Relaxed structures: K3SbSe4

In K3SbSe4, one Se atom in 16 (4-fold site) was replaced by P, S or Cl. All runs used one cell of 32 atoms, in which the atoms and the lattice relaxed.

K3SbSe4 (R3c), relaxed in PBEsol (VASP):
{"group": "R3c", "cell": {"a": 11.449, "c": 13.322}, "sites": [["K", "18b", 0.1397, 0.3396, 0.3391], ["Sb", "6a", 0, 0, 0.4985], ["Se", "6a", 0, 0, 0.1861], ["Se", "18b", 0.1967, 0.4281, 0.6032]]}

P substituting for Se (4-fold site) in K3SbSe4 (R3c), 1 in 16, spin-polarized, relaxed in PBEsol (VASP):
{"group": "R3", "cell": {"a": 11.455, "c": 26.513}, "sites": [["K", "9b", 0.0044, 0.5327, 0.0025], ["K", "9b", 0.0051, 0.5343, 0.5034], ["K", "9b", 0.0061, 0.4721, 0.2521], ["K", "9b", 0.0083, 0.4724, 0.7536], ["P", "3a", 0, 0, 0.3439], ["Sb", "3a", 0, 0, 0.2517], ["Sb", "3a", 0, 0, 0.4979], ["Sb", "3a", 0, 0, 0.7496], ["Sb", "3a", 0, 0, 0.9996], ["Se", "3a", 0, 0, 0.0938], ["Se", "3a", 0, 0, 0.5921], ["Se", "3a", 0, 0, 0.8439], ["Se", "9b", 0.0938, 0.564, 0.6353], ["Se", "9b", 0.0951, 0.5301, 0.3851], ["Se", "9b", 0.0952, 0.5661, 0.1333], ["Se", "9b", 0.0953, 0.5287, 0.8848]]}

S substituting for Se (4-fold site) in K3SbSe4 (R3c), 1 in 16, relaxed in PBEsol (VASP):
{"group": "R3", "cell": {"a": 11.435, "c": 26.566}, "sites": [["K", "9b", 0.0068, 0.5332, 0.5029], ["K", "9b", 0.0075, 0.4755, 0.2532], ["K", "9b", 0.0085, 0.4733, 0.7539], ["K", "9b", 0.0145, 0.5359, 0.0045], ["S", "3a", 0, 0, 0.3379], ["Sb", "3a", 0, 0, 0.2493], ["Sb", "3a", 0, 0, 0.4985], ["Sb", "3a", 0, 0, 0.7485], ["Sb", "3a", 0, 0, 0.9996], ["Se", "3a", 0, 0, 0.0938], ["Se", "3a", 0, 0, 0.5923], ["Se", "3a", 0, 0, 0.8426], ["Se", "9b", 0.094, 0.5299, 0.8854], ["Se", "9b", 0.0943, 0.5651, 0.1342], ["Se", "9b", 0.0944, 0.5312, 0.3842], ["Se", "9b", 0.0944, 0.5632, 0.6353]]}

Cl substituting for Se (4-fold site) in K3SbSe4 (R3c), 1 in 16, spin-polarized, relaxed in PBEsol (VASP):
{"group": "R3", "cell": {"a": 10.574, "c": 30.968}, "sites": [["Cl", "3a", 0, 0, 0.3597], ["K", "9b", 0.1725, 0.3451, 0.3268], ["K", "9b", 0.1799, 0.3599, 0.8245], ["K", "9b", 0.1806, 0.3613, 0.578], ["K", "9b", 0.1849, 0.815, 0.0785], ["Sb", "3a", 0, 0, 0.0073], ["Sb", "3a", 0, 0, 0.2496], ["Sb", "3a", 0, 0, 0.5077], ["Sb", "3a", 0, 0, 0.7521], ["Se", "3a", 0, 0, 0.0888], ["Se", "3a", 0, 0, 0.5897], ["Se", "3a", 0, 0, 0.8342], ["Se", "9b", 0.0741, 0.5371, 0.8892], ["Se", "9b", 0.0768, 0.5383, 0.1463], ["Se", "9b", 0.0778, 0.539, 0.3906], ["Se", "9b", 0.0793, 0.5397, 0.644]]}
